Crystal record: Mg4LaZn (Pmma)

The starting structure is a calculated one from the Alexandria database (agm003748667).

The geometry is from PBEsol (VASP, 450 eV cutoff) under symmetry constraints. Single-point runs followed with the hybrid HSE06 (VASP) and r2SCAN (GPAW). Values from the machine-learned potential PET-OMAD-S follow a separate relaxation.

Computing times, on virtual CPUs of a shared Intel Xeon server
Method | k-points | One run
PBEsol (VASP) | 4×7×4 | not given
v2-sregTM (VASP) | 4×7×4 | not given
r2SCAN (GPAW) | 4×7×4 | 45 min on 8 CPUs
HSE06 (VASP) | 4×8×4 | not given
HSE12s (VASP) | 4×8×4 | not given
PET-OMAD-S | n/a | under 1 s on 1 CPU
One run is the wall time to compute the 12-atom cell from scratch, at fixed geometry with those k-points, plus any analysis of its bands, orbitals and charges, which differs between methods. HSE06 (VASP) takes its exact exchange from every second k-point along each axis.

HSE06 tends to make a metal's bands too wide and its moments too large, so a GGA is often nearer to measurement. The density of states is a broadened average over interpolated bands, and can be 20% or more from the value at the Fermi level itself.

data_Mg4LaZn
_symmetry_space_group_name_H-M 'Pmma'
_symmetry_Int_Tables_number 51
_cell_length_a 8.357
_cell_length_b 4.408
_cell_length_c 7.702
_cell_angle_alpha 90
_cell_angle_beta 90
_cell_angle_gamma 90
loop_
_atom_site_label
_atom_site_fract_x
_atom_site_fract_y
_atom_site_fract_z
Mg1 0 0 0
Mg2 0.25 0.5 0.0506
Mg3 0.0604 0.5 0.6939
Zn1 0.75 0 0.2142
La1 0.25 0 0.3845

Formation energy (eV/atom): PBEsol gives −0.123, PET-OMAD-S gives −0.090
Volume per atom (Å³): PBEsol gives 23.64, PET-OMAD-S gives 23.71
Bulk modulus (GPa): PET-OMAD-S gives 40
Density of states within 0.4 eV of E_F (states/eV per atom): PBEsol gives 0.56, HSE06 gives 0.39, r2SCAN gives 0.49

It has no band gap in PBEsol. It has none in HSE06 or HSE12s either.

At 0 K, PET-OMAD-S finds no imaginary vibration in a supercell of 24 atoms.